Relaxed structures: AuSbAsCl

Hydrostatic pressure was applied to AuSbAsCl. The atoms and the lattice relaxed at each pressure.

AuSbAsCl (P3m1), unstable to distortion according to a learned potential, relaxed in PBE+D3(BJ) (GPAW):
{"group": "P3m1", "cell": {"a": 3.746, "c": 22.481}, "sites": [["As", "1b", "1/3", "2/3", 0.2474], ["As", "1b", "1/3", "2/3", 0.7576], ["As", "1c", "2/3", "1/3", 0.919], ["Au", "1a", 0, 0, 0.3203], ["Au", "1b", "1/3", "2/3", 0.9845], ["Au", "1c", "2/3", "1/3", 0.6908], ["Cl", "1a", 0, 0, 0.0611], ["Cl", "1a", 0, 0, 0.6092], ["Cl", "1c", "2/3", "1/3", 0.3965], ["Sb", "1a", 0, 0, 0.8367], ["Sb", "1b", "1/3", "2/3", 0.5044], ["Sb", "1c", "2/3", "1/3", 0.1724]]}

AuSbAsCl (P3m1), at 2 GPa, relaxed in PBE+D3(BJ) (GPAW):
{"group": "P3m1", "cell": {"a": 3.665, "c": 22.542}, "sites": [["As", "1b", "1/3", "2/3", 0.2495], ["As", "1b", "1/3", "2/3", 0.7558], ["As", "1c", "2/3", "1/3", 0.9185], ["Au", "1a", 0, 0, 0.3227], ["Au", "1b", "1/3", "2/3", 0.9856], ["Au", "1c", "2/3", "1/3", 0.6874], ["Cl", "1a", 0, 0, 0.0628], ["Cl", "1a", 0, 0, 0.6048], ["Cl", "1c", "2/3", "1/3", 0.4008], ["Sb", "1a", 0, 0, 0.8357], ["Sb", "1b", "1/3", "2/3", 0.504], ["Sb", "1c", "2/3", "1/3", 0.1724]]}

AuSbAsCl (P3m1), at 4 GPa, relaxed in PBE+D3(BJ) (GPAW):
{"group": "P3m1", "cell": {"a": 3.613, "c": 22.547}, "sites": [["As", "1b", "1/3", "2/3", 0.2496], ["As", "1b", "1/3", "2/3", 0.7549], ["As", "1c", "2/3", "1/3", 0.9188], ["Au", "1a", 0, 0, 0.3234], ["Au", "1b", "1/3", "2/3", 0.9868], ["Au", "1c", "2/3", "1/3", 0.6857], ["Cl", "1a", 0, 0, 0.0642], ["Cl", "1a", 0, 0, 0.6034], ["Cl", "1c", "2/3", "1/3", 0.4018], ["Sb", "1a", 0, 0, 0.8357], ["Sb", "1b", "1/3", "2/3", 0.5034], ["Sb", "1c", "2/3", "1/3", 0.1723]]}

AuSbAsCl (P3m1), at 6 GPa, relaxed in PBE+D3(BJ) (GPAW):
{"group": "P3m1", "cell": {"a": 3.552, "c": 22.713}, "sites": [["As", "1b", "1/3", "2/3", 0.2501], ["As", "1b", "1/3", "2/3", 0.7533], ["As", "1c", "2/3", "1/3", 0.9198], ["Au", "1a", 0, 0, 0.3242], ["Au", "1b", "1/3", "2/3", 0.9883], ["Au", "1c", "2/3", "1/3", 0.6836], ["Cl", "1a", 0, 0, 0.0658], ["Cl", "1a", 0, 0, 0.6015], ["Cl", "1c", "2/3", "1/3", 0.4028], ["Sb", "1a", 0, 0, 0.8356], ["Sb", "1b", "1/3", "2/3", 0.5026], ["Sb", "1c", "2/3", "1/3", 0.1725]]}
